Orthorhombic SrPdSi2 from first principles

The starting structure is a calculated one from the Alexandria database (agm002240651).

We optimised the atoms and lattice with plane-wave r2SCAN in our DFT code, keeping the symmetry. For comparison we relaxed it with the hybrid HSE06 (our DFT code), PBEsol (our DFT code) and the machine-learned potential SevenNet-0.

Computing times, on virtual CPUs of a shared AMD EPYC server
Method | k-points | One run
r2SCAN (our DFT code) | 9×8×8 | 76 s on 1 CPU
r2SCAN (VASP) | 9×8×8 | not given
PBEsol (our DFT code) | 9×8×8 | 68 s on 1 CPU
MS1 (VASP) | 9×8×8 | not given
r2SCAN+SOC (our DFT code) | 9×8×8 | 2.2 min on 2 CPUs
HSE06 (our DFT code) | 7×7×7 | 93 s on 6 CPUs
SevenNet-0 | n/a | under 1 s on 1 CPU
One run is the wall time to compute the 8-atom cell from scratch, at fixed geometry with those k-points, plus any analysis of its bands, orbitals and charges, which differs between methods.

HSE06 tends to make a metal's bands too wide and its moments too large, so a GGA is often nearer to measurement. The density of states is a broadened average over interpolated bands, and can be 20% or more from the value at the Fermi level itself.

data_SrPdSi2
_symmetry_space_group_name_H-M 'Cmcm'
_symmetry_Int_Tables_number 63
_cell_length_a 4.426
_cell_length_b 17.692
_cell_length_c 4.109
_cell_angle_alpha 90
_cell_angle_beta 90
_cell_angle_gamma 90
loop_
_atom_site_label
_atom_site_fract_x
_atom_site_fract_y
_atom_site_fract_z
Si1 0 0.5378 0.25
Si2 0 0.2483 0.25
Sr1 0 0.106 0.75
Pd1 0 0.6784 0.25

At 0 K, SevenNet-0 finds no imaginary vibration in a supercell of 64 atoms.

Method | Formation energy (eV/atom) | Volume per atom (Å³) | Bulk modulus (GPa) | Density of states at E_F (states/eV per atom)
r2SCAN | −0.634 | 20.11 | n/a | 0.41
HSE06 | −0.638 | 19.95 | n/a | 0.32
PBEsol | −0.668 | 19.59 | n/a | 0.43
SevenNet-0 | −0.643 | 20.67 | 73 | n/a

It has no band gap in r2SCAN. It has none in HSE06 either.